Relaxed structures: WVS4

Biaxial strain was applied to a sheet of WVS4 in its plane. Positive strain is tensile. Only the atoms relaxed in the strained cells.

A sheet of WVS4, +0.8% biaxial strain in its plane, relaxed in PBEsol:
6
Lattice="-5.4996 0 0 0 -3.1682 0 0 0 16.0552" pbc="T T F"
S -4.611 -1.584 6.512
S -1.788 0 6.535
V -0.928 -1.584 8.026
W -3.645 0 8.026
S -4.611 -1.584 9.539
S -1.788 0 9.517

A sheet of WVS4, +1.6% biaxial strain in its plane, relaxed in PBEsol:
6
Lattice="-5.5433 0 0 0 -3.1934 0 0 0 16.0552" pbc="T T F"
S -4.646 -1.597 6.522
S -1.804 0 6.541
V -0.937 -1.597 8.026
W -3.672 0 8.026
S -4.646 -1.597 9.529
S -1.804 0 9.51

A sheet of WVS4, +2.4% biaxial strain in its plane, relaxed in PBEsol:
6
Lattice="-5.5869 0 0 0 -3.2185 0 0 0 16.0552" pbc="T T F"
S -4.68 -1.609 6.53
S -1.82 0 6.549
V -0.945 -1.609 8.026
W -3.701 0 8.026
S -4.68 -1.609 9.521
S -1.82 0 9.502
